Relaxed structures: Ti3Nb2Al2C3

One point defect at a time was put into Ti3Nb2Al2C3: C vacancy (site 1 of 3); C vacancy (site 2 of 3); C vacancy (site 3 of 3). The perfect cell has 40 atoms. Its lattice was held, and the atoms relaxed.

Ti3Nb2Al2C3 (R3m), relaxed in PBEsol:
{"group": "R3m", "cell": {"a": 3.065, "c": 48.524}, "sites": [["Al", "3a", 0, 0, 0.4037], ["Al", "3a", 0, 0, 0.5951], ["C", "3a", 0, 0, 0.001], ["C", "3a", 0, 0, 0.1415], ["C", "3a", 0, 0, 0.8603], ["Nb", "3a", 0, 0, 0.3083], ["Nb", "3a", 0, 0, 0.7835], ["Ti", "3a", 0, 0, 0.2154], ["Ti", "3a", 0, 0, 0.5003], ["Ti", "3a", 0, 0, 0.6909]]}

Ti3Nb2Al2C3 (R3m), relaxed in r2SCAN+D3(BJ):
{"group": "R3m", "cell": {"a": 3.067, "c": 48.617}, "sites": [["Al", "3a", 0, 0, 0.4036], ["Al", "3a", 0, 0, 0.5952], ["C", "3a", 0, 0, 0.0011], ["C", "3a", 0, 0, 0.1414], ["C", "3a", 0, 0, 0.8604], ["Nb", "3a", 0, 0, 0.3081], ["Nb", "3a", 0, 0, 0.7831], ["Ti", "3a", 0, 0, 0.2158], ["Ti", "3a", 0, 0, 0.5002], ["Ti", "3a", 0, 0, 0.691]]}

A neutral C vacancy (site 1 of 3) in Ti3Nb2Al2C3 (R3m), 40-atom cell, relaxed in r2SCAN:
{"group": "R3m", "cell": {"a": 6.163, "c": 48.873}, "sites": [["Al", "3a", 0, 0, 0.0965], ["Al", "3a", 0, 0, 0.9044], ["Al", "9b", 0.1672, 0.3344, 0.4296], ["Al", "9b", 0.1673, 0.3346, 0.2382], ["C", "3a", 0, 0, 0.3587], ["C", "3a", 0, 0, 0.4989], ["C", "9b", 0.0001, 0.5, 0.4989], ["C", "9b", 0.0016, 0.5008, 0.3584], ["C", "9b", 0.1678, 0.3355, 0.9731], ["Nb", "3a", 0, 0, 0.1916], ["Nb", "3a", 0, 0, 0.7164], ["Nb", "9b", 0.0002, 0.5001, 0.1918], ["Nb", "9b", 0.0018, 0.5009, 0.7171], ["Ti", "3a", 0, 0, 0.2843], ["Ti", "3a", 0, 0, 0.8092], ["Ti", "3a", 0, 0, 0.9995], ["Ti", "9b", 0.0117, 0.5059, 0.0004], ["Ti", "9b", 0.1669, 0.3337, 0.1425], ["Ti", "9b", 0.172, 0.3439, 0.6169]]}

A neutral C vacancy (site 1 of 3) in Ti3Nb2Al2C3 (R3m), 40-atom cell, relaxed in PBEsol:
{"group": "R3m", "cell": {"a": 6.13, "c": 48.524}, "sites": [["Al", "3a", 0, 0, 0.4035], ["Al", "3a", 0, 0, 0.5954], ["Al", "9b", 0.0009, 0.5005, 0.4037], ["Al", "9b", 0.0018, 0.5009, 0.595], ["C", "3a", 0, 0, 0.001], ["C", "3a", 0, 0, 0.1413], ["C", "9b", 0.0021, 0.5011, 0.8602], ["C", "9b", 0.1667, 0.3334, 0.3344], ["C", "9b", 0.1674, 0.3349, 0.475], ["Nb", "3a", 0, 0, 0.3084], ["Nb", "3a", 0, 0, 0.7838], ["Nb", "9b", 0.1667, 0.3334, 0.6416], ["Nb", "9b", 0.1676, 0.3351, 0.1165], ["Ti", "3a", 0, 0, 0.2156], ["Ti", "3a", 0, 0, 0.5006], ["Ti", "3a", 0, 0, 0.6908], ["Ti", "9b", 0.0004, 0.5002, 0.6908], ["Ti", "9b", 0.0094, 0.5047, 0.2163], ["Ti", "9b", 0.1724, 0.3448, 0.833]]}

A neutral C vacancy (site 1 of 3) in Ti3Nb2Al2C3 (R3m), 40-atom cell, relaxed in r2SCAN+D3(BJ):
{"group": "R3m", "cell": {"a": 6.134, "c": 48.617}, "sites": [["Al", "3a", 0, 0, 0.4034], ["Al", "3a", 0, 0, 0.5955], ["Al", "9b", 0.0011, 0.5005, 0.4036], ["Al", "9b", 0.0016, 0.5008, 0.5951], ["C", "3a", 0, 0, 0.0011], ["C", "3a", 0, 0, 0.1413], ["C", "9b", 0.0021, 0.5011, 0.8603], ["C", "9b", 0.1667, 0.3334, 0.3345], ["C", "9b", 0.1674, 0.3349, 0.4749], ["Nb", "3a", 0, 0, 0.3082], ["Nb", "3a", 0, 0, 0.7834], ["Nb", "9b", 0.1667, 0.3334, 0.6414], ["Nb", "9b", 0.1675, 0.3351, 0.1161], ["Ti", "3a", 0, 0, 0.2159], ["Ti", "3a", 0, 0, 0.5006], ["Ti", "3a", 0, 0, 0.691], ["Ti", "9b", 0.0003, 0.5002, 0.691], ["Ti", "9b", 0.0096, 0.5048, 0.2166], ["Ti", "9b", 0.1723, 0.3445, 0.833]]}

A neutral C vacancy (site 2 of 3) in Ti3Nb2Al2C3 (R3m), 40-atom cell, relaxed in r2SCAN:
{"group": "R3m", "cell": {"a": 6.163, "c": 48.873}, "sites": [["Al", "3a", 0, 0, 0.4047], ["Al", "3a", 0, 0, 0.5961], ["Al", "9b", 0.0014, 0.5007, 0.4049], ["Al", "9b", 0.1683, 0.3366, 0.9296], ["C", "3a", 0, 0, 0.14], ["C", "3a", 0, 0, 0.9988], ["C", "9b", 0.1668, 0.3336, 0.3322], ["C", "9b", 0.167, 0.3339, 0.1921], ["C", "9b", 0.1677, 0.3354, 0.4735], ["Nb", "3a", 0, 0, 0.2161], ["Nb", "3a", 0, 0, 0.6918], ["Nb", "9b", 0.0003, 0.5001, 0.6918], ["Nb", "9b", 0.0015, 0.5008, 0.2173], ["Ti", "3a", 0, 0, 0.3092], ["Ti", "3a", 0, 0, 0.4998], ["Ti", "3a", 0, 0, 0.7848], ["Ti", "9b", 0.0002, 0.5001, 0.3091], ["Ti", "9b", 0.1682, 0.3365, 0.1175], ["Ti", "9b", 0.172, 0.3439, 0.8322]]}

A neutral C vacancy (site 2 of 3) in Ti3Nb2Al2C3 (R3m), 40-atom cell, relaxed in PBEsol:
{"group": "R3m", "cell": {"a": 6.13, "c": 48.524}, "sites": [["Al", "3a", 0, 0, 0.404], ["Al", "3a", 0, 0, 0.5952], ["Al", "9b", 0.0023, 0.5012, 0.4037], ["Al", "9b", 0.1672, 0.3345, 0.9284], ["C", "3a", 0, 0, 0.0011], ["C", "3a", 0, 0, 0.86], ["C", "9b", 0.0002, 0.5001, 0.0011], ["C", "9b", 0.0006, 0.5003, 0.1413], ["C", "9b", 0.002, 0.501, 0.8597], ["Nb", "3a", 0, 0, 0.3083], ["Nb", "3a", 0, 0, 0.784], ["Nb", "9b", 0.1668, 0.3336, 0.6417], ["Nb", "9b", 0.1671, 0.3341, 0.1163], ["Ti", "3a", 0, 0, 0.2151], ["Ti", "3a", 0, 0, 0.5003], ["Ti", "3a", 0, 0, 0.6908], ["Ti", "9b", 0.0029, 0.5015, 0.2157], ["Ti", "9b", 0.0102, 0.5051, 0.5011], ["Ti", "9b", 0.1668, 0.3336, 0.0242]]}

A neutral C vacancy (site 2 of 3) in Ti3Nb2Al2C3 (R3m), 40-atom cell, relaxed in r2SCAN+D3(BJ):
{"group": "R3m", "cell": {"a": 6.134, "c": 48.617}, "sites": [["Al", "3a", 0, 0, 0.4038], ["Al", "3a", 0, 0, 0.5953], ["Al", "9b", 0.0032, 0.5016, 0.4036], ["Al", "9b", 0.1673, 0.3346, 0.9284], ["C", "3a", 0, 0, 0.0012], ["C", "3a", 0, 0, 0.8601], ["C", "9b", 0.0002, 0.5001, 0.0011], ["C", "9b", 0.0006, 0.5003, 0.1413], ["C", "9b", 0.0021, 0.5011, 0.8599], ["Nb", "3a", 0, 0, 0.3081], ["Nb", "3a", 0, 0, 0.7837], ["Nb", "9b", 0.1668, 0.3336, 0.6415], ["Nb", "9b", 0.1671, 0.3343, 0.1159], ["Ti", "3a", 0, 0, 0.2154], ["Ti", "3a", 0, 0, 0.5002], ["Ti", "3a", 0, 0, 0.6909], ["Ti", "9b", 0.003, 0.5015, 0.216], ["Ti", "9b", 0.0101, 0.505, 0.5011], ["Ti", "9b", 0.1668, 0.3336, 0.0244]]}

A neutral C vacancy (site 3 of 3) in Ti3Nb2Al2C3 (R3m), 40-atom cell, relaxed in r2SCAN:
{"group": "R3m", "cell": {"a": 6.163, "c": 48.873}, "sites": [["Al", "3a", 0, 0, 0.4047], ["Al", "3a", 0, 0, 0.5961], ["Al", "9b", 0.0015, 0.5007, 0.5964], ["Al", "9b", 0.0034, 0.5017, 0.4048], ["C", "3a", 0, 0, 0.1396], ["C", "3a", 0, 0, 0.8587], ["C", "9b", 0.0002, 0.5001, 0.8587], ["C", "9b", 0.0002, 0.5001, 0.1397], ["C", "9b", 0.0012, 0.5006, 0.9989], ["Nb", "3a", 0, 0, 0.2165], ["Nb", "3a", 0, 0, 0.6913], ["Nb", "9b", 0.0002, 0.5001, 0.2168], ["Nb", "9b", 0.1684, 0.3368, 0.0255], ["Ti", "3a", 0, 0, 0.3092], ["Ti", "3a", 0, 0, 0.4999], ["Ti", "3a", 0, 0, 0.7846], ["Ti", "9b", 0.0001, 0.5, 0.4999], ["Ti", "9b", 0.0103, 0.5052, 0.3084], ["Ti", "9b", 0.167, 0.334, 0.1178]]}

A neutral C vacancy (site 3 of 3) in Ti3Nb2Al2C3 (R3m), 40-atom cell, relaxed in PBEsol:
{"group": "R3m", "cell": {"a": 6.13, "c": 48.524}, "sites": [["Al", "3a", 0, 0, 0.4038], ["Al", "3a", 0, 0, 0.5953], ["Al", "9b", 0.1675, 0.335, 0.7369], ["Al", "9b", 0.1679, 0.3358, 0.9284], ["C", "3a", 0, 0, 0.1414], ["C", "3a", 0, 0, 0.8603], ["C", "9b", 0.1667, 0.3335, 0.4748], ["C", "9b", 0.1668, 0.3335, 0.1936], ["C", "9b", 0.1673, 0.3345, 0.3343], ["Nb", "3a", 0, 0, 0.3088], ["Nb", "3a", 0, 0, 0.7836], ["Nb", "9b", 0.003, 0.5015, 0.308], ["Nb", "9b", 0.1668, 0.3335, 0.1167], ["Ti", "3a", 0, 0, 0.2153], ["Ti", "3a", 0, 0, 0.5002], ["Ti", "3a", 0, 0, 0.6908], ["Ti", "9b", 0.0006, 0.5003, 0.2155], ["Ti", "9b", 0.1667, 0.3334, 0.8335], ["Ti", "9b", 0.1715, 0.343, 0.0248]]}

A neutral C vacancy (site 3 of 3) in Ti3Nb2Al2C3 (R3m), 40-atom cell, relaxed in r2SCAN+D3(BJ):
{"group": "R3m", "cell": {"a": 6.134, "c": 48.617}, "sites": [["Al", "3a", 0, 0, 0.4038], ["Al", "3a", 0, 0, 0.5953], ["Al", "9b", 0.1675, 0.3351, 0.7369], ["Al", "9b", 0.1683, 0.3366, 0.9285], ["C", "3a", 0, 0, 0.1413], ["C", "3a", 0, 0, 0.8605], ["C", "9b", 0.1668, 0.3335, 0.4747], ["C", "9b", 0.1668, 0.3335, 0.1937], ["C", "9b", 0.1673, 0.3345, 0.3345], ["Nb", "3a", 0, 0, 0.3086], ["Nb", "3a", 0, 0, 0.7833], ["Nb", "9b", 0.0029, 0.5014, 0.3077], ["Nb", "9b", 0.1668, 0.3335, 0.1164], ["Ti", "3a", 0, 0, 0.2156], ["Ti", "3a", 0, 0, 0.5001], ["Ti", "3a", 0, 0, 0.691], ["Ti", "9b", 0.0007, 0.5003, 0.2157], ["Ti", "9b", 0.1667, 0.3334, 0.8335], ["Ti", "9b", 0.1713, 0.3427, 0.025]]}
